Relaxed structures: Cu2HgSnSe4

In Cu2HgSnSe4, one Cu atom in 8 was replaced by Zr, Ta or Re. All runs used one cell of 32 atoms, in which the atoms and the lattice relaxed.

Cu2HgSnSe4 (I-42m), relaxed in BEEF-vdW (VASP):
{"group": "I-42m", "cell": {"a": 6.009, "c": 11.686}, "sites": [["Cu", "4d", 0, 0.5, 0.25], ["Hg", "2a", 0, 0, 0], ["Se", "8i", 0.2412, 0.2412, 0.3582], ["Sn", "2b", 0, 0, 0.5]]}

Cu2HgSnSe4 (I-42m), relaxed in r2SCAN+SOC (our DFT code):
{"group": "I-42m", "cell": {"a": 5.858, "c": 11.477}, "sites": [["Cu", "4d", 0, 0.5, 0.25], ["Hg", "2a", 0, 0, 0], ["Se", "8i", 0.2433, 0.2433, 0.3586], ["Sn", "2b", 0, 0, 0.5]]}

Zr substituting for Cu in Cu2HgSnSe4 (I-42m), 1 in 8, relaxed in r2SCAN (our DFT code):
{"group": "I-4", "cell": {"a": 8.357, "c": 23.651}, "sites": [["Cu", "2a", 0, 0, 0], ["Cu", "2c", 0, 0.5, 0.25], ["Cu", "2d", 0, 0.5, 0.75], ["Cu", "4e", 0, 0, 0.2514], ["Cu", "4f", 0, 0.5, 0.5062], ["Hg", "8g", 0.2174, 0.7448, 0.8667], ["Se", "8g", 0.0002, 0.2489, 0.199], ["Se", "8g", 0.0042, 0.2468, 0.9463], ["Se", "8g", 0.0108, 0.7491, 0.6974], ["Se", "8g", 0.0109, 0.739, 0.4431], ["Sn", "8g", 0.2422, 0.751, 0.1266], ["Zr", "2b", 0, 0, 0.5]]}

Zr substituting for Cu in Cu2HgSnSe4 (I-42m), 1 in 8, relaxed in PBEsol (our DFT code):
{"group": "I-4", "cell": {"a": 8.284, "c": 23.45}, "sites": [["Cu", "2a", 0, 0, 0], ["Cu", "2c", 0, 0.5, 0.25], ["Cu", "2d", 0, 0.5, 0.75], ["Cu", "4e", 0, 0, 0.2511], ["Cu", "4f", 0, 0.5, 0.5056], ["Hg", "8g", 0.2225, 0.7448, 0.8684], ["Se", "8g", 0.0025, 0.247, 0.9473], ["Se", "8g", 0.0027, 0.2491, 0.1995], ["Se", "8g", 0.0073, 0.7493, 0.6983], ["Se", "8g", 0.0106, 0.7373, 0.4433], ["Sn", "8g", 0.2431, 0.7528, 0.1271], ["Zr", "2b", 0, 0, 0.5]]}

Zr substituting for Cu in Cu2HgSnSe4 (I-42m), 1 in 8, relaxed in BEEF-vdW (VASP):
{"group": "I-4", "cell": {"a": 8.57, "c": 24.068}, "sites": [["Cu", "2a", 0, 0, 0], ["Cu", "2c", 0, 0.5, 0.25], ["Cu", "2d", 0, 0.5, 0.75], ["Cu", "4e", 0, 0, 0.25], ["Cu", "4f", 0, 0.5, 0.5096], ["Hg", "8g", 0.2204, 0.7448, 0.8667], ["Se", "8g", 0.0021, 0.7499, 0.1982], ["Se", "8g", 0.0046, 0.2458, 0.9459], ["Se", "8g", 0.0076, 0.7426, 0.4445], ["Se", "8g", 0.01, 0.75, 0.6981], ["Sn", "8g", 0.2454, 0.7509, 0.1267], ["Zr", "2b", 0, 0, 0.5]]}

Ta substituting for Cu in Cu2HgSnSe4 (I-42m), 1 in 8, relaxed in r2SCAN (our DFT code):
{"group": "I-4", "cell": {"a": 8.33, "c": 23.783}, "sites": [["Cu", "2a", 0, 0, 0], ["Cu", "2c", 0, 0.5, 0.25], ["Cu", "2d", 0, 0.5, 0.75], ["Cu", "4e", 0, 0, 0.2514], ["Cu", "4f", 0, 0.5, 0.5079], ["Hg", "8g", 0.2098, 0.743, 0.8655], ["Se", "8g", 0.002, 0.2488, 0.1991], ["Se", "8g", 0.0065, 0.2461, 0.9459], ["Se", "8g", 0.0121, 0.7489, 0.6974], ["Se", "8g", 0.0189, 0.7509, 0.4467], ["Sn", "8g", 0.241, 0.7449, 0.1262], ["Ta", "2b", 0, 0, 0.5]]}

Ta substituting for Cu in Cu2HgSnSe4 (I-42m), 1 in 8, relaxed in PBEsol (our DFT code):
{"group": "I-4", "cell": {"a": 8.265, "c": 23.506}, "sites": [["Cu", "2a", 0, 0, 0], ["Cu", "2c", 0, 0.5, 0.25], ["Cu", "2d", 0, 0.5, 0.75], ["Cu", "4e", 0, 0, 0.2508], ["Cu", "4f", 0, 0.5, 0.5061], ["Hg", "8g", 0.2163, 0.7432, 0.8675], ["Se", "8g", 0.0038, 0.2492, 0.1993], ["Se", "8g", 0.0046, 0.2468, 0.9472], ["Se", "8g", 0.0086, 0.7493, 0.6983], ["Se", "8g", 0.0176, 0.7485, 0.4465], ["Sn", "8g", 0.2427, 0.7476, 0.1266], ["Ta", "2b", 0, 0, 0.5]]}

Ta substituting for Cu in Cu2HgSnSe4 (I-42m), 1 in 8, relaxed in BEEF-vdW (VASP):
{"group": "I-4", "cell": {"a": 8.568, "c": 24.242}, "sites": [["Cu", "2a", 0, 0, 0], ["Cu", "2c", 0, 0.5, 0.25], ["Cu", "2d", 0, 0.5, 0.75], ["Cu", "4e", 0, 0, 0.2502], ["Cu", "4f", 0, 0.5, 0.516], ["Hg", "8g", 0.2115, 0.7438, 0.8639], ["Se", "8g", 0.0017, 0.7502, 0.1988], ["Se", "8g", 0.0046, 0.2435, 0.945], ["Se", "8g", 0.0119, 0.7494, 0.6984], ["Se", "8g", 0.0184, 0.7564, 0.4477], ["Sn", "8g", 0.2446, 0.7447, 0.126], ["Ta", "2b", 0, 0, 0.5]]}

Ta substituting for Cu in Cu2HgSnSe4 (I-42m), 1 in 8, relaxed in HSE06 (our DFT code):
{"group": "I-4", "cell": {"a": 8.396, "c": 23.658}, "sites": [["Cu", "2a", 0, 0, 0], ["Cu", "2c", 0, 0.5, 0.25], ["Cu", "2d", 0, 0.5, 0.75], ["Cu", "4e", 0, 0, 0.2504], ["Cu", "4f", 0, 0.5, 0.5099], ["Hg", "8g", 0.2149, 0.7429, 0.865], ["Se", "8g", 0.0003, 0.7506, 0.197], ["Se", "8g", 0.0049, 0.2458, 0.944], ["Se", "8g", 0.013, 0.7495, 0.6962], ["Se", "8g", 0.0156, 0.7543, 0.4456], ["Sn", "8g", 0.2429, 0.7473, 0.1257], ["Ta", "2b", 0, 0, 0.5]]}

Re substituting for Cu in Cu2HgSnSe4 (I-42m), 1 in 8, relaxed in r2SCAN (our DFT code):
{"group": "I-4", "cell": {"a": 8.303, "c": 23.457}, "sites": [["Cu", "2a", 0, 0, 0], ["Cu", "2c", 0, 0.5, 0.25], ["Cu", "2d", 0, 0.5, 0.75], ["Cu", "4e", 0, 0, 0.2521], ["Cu", "4f", 0, 0.5, 0.5038], ["Hg", "8g", 0.2256, 0.7459, 0.87], ["Re", "2b", 0, 0, 0.5], ["Se", "8g", 0.0007, 0.7511, 0.1981], ["Se", "8g", 0.0104, 0.2483, 0.9463], ["Se", "8g", 0.0112, 0.7487, 0.6965], ["Se", "8g", 0.0118, 0.7551, 0.4481], ["Sn", "8g", 0.2431, 0.7444, 0.1258]]}

Re substituting for Cu in Cu2HgSnSe4 (I-42m), 1 in 8, relaxed in PBEsol (our DFT code):
{"group": "I-4", "cell": {"a": 8.235, "c": 23.28}, "sites": [["Cu", "2a", 0, 0, 0], ["Cu", "2c", 0, 0.5, 0.25], ["Cu", "2d", 0, 0.5, 0.75], ["Cu", "4e", 0, 0, 0.2522], ["Cu", "4f", 0, 0.5, 0.5026], ["Hg", "8g", 0.2253, 0.7457, 0.8706], ["Re", "2b", 0, 0, 0.5], ["Se", "8g", 0.0021, 0.2486, 0.199], ["Se", "8g", 0.0089, 0.2489, 0.9475], ["Se", "8g", 0.0093, 0.7487, 0.6971], ["Se", "8g", 0.0141, 0.7546, 0.4481], ["Sn", "8g", 0.2423, 0.7448, 0.1259]]}

Re substituting for Cu in Cu2HgSnSe4 (I-42m), 1 in 8, relaxed in BEEF-vdW (VASP):
{"group": "I-4", "cell": {"a": 8.521, "c": 23.961}, "sites": [["Cu", "2a", 0, 0, 0], ["Cu", "2c", 0, 0.5, 0.25], ["Cu", "2d", 0, 0.5, 0.75], ["Cu", "4e", 0, 0, 0.2519], ["Cu", "4f", 0, 0.5, 0.5078], ["Hg", "8g", 0.221, 0.7457, 0.8685], ["Re", "2b", 0, 0, 0.5], ["Se", "8g", 0.0022, 0.7508, 0.1983], ["Se", "8g", 0.0112, 0.2471, 0.9461], ["Se", "8g", 0.0121, 0.7488, 0.6971], ["Se", "8g", 0.0133, 0.7601, 0.4491], ["Sn", "8g", 0.2427, 0.2558, 0.3742]]}

Re substituting for Cu in Cu2HgSnSe4 (I-42m), 1 in 8, relaxed in r2SCAN+SOC (our DFT code):
{"group": "I-4", "cell": {"a": 8.295, "c": 23.431}, "sites": [["Cu", "2a", 0, 0, 0], ["Cu", "2c", 0, 0.5, 0.25], ["Cu", "2d", 0, 0.5, 0.75], ["Cu", "4e", 0, 0, 0.2518], ["Cu", "4f", 0, 0.5, 0.5038], ["Hg", "8g", 0.2266, 0.7456, 0.8702], ["Re", "2b", 0, 0, 0.5], ["Se", "8g", 0.0001, 0.2491, 0.1978], ["Se", "8g", 0.0091, 0.2483, 0.9461], ["Se", "8g", 0.0103, 0.7489, 0.6963], ["Se", "8g", 0.0118, 0.7542, 0.448], ["Sn", "8g", 0.2433, 0.7449, 0.1257]]}
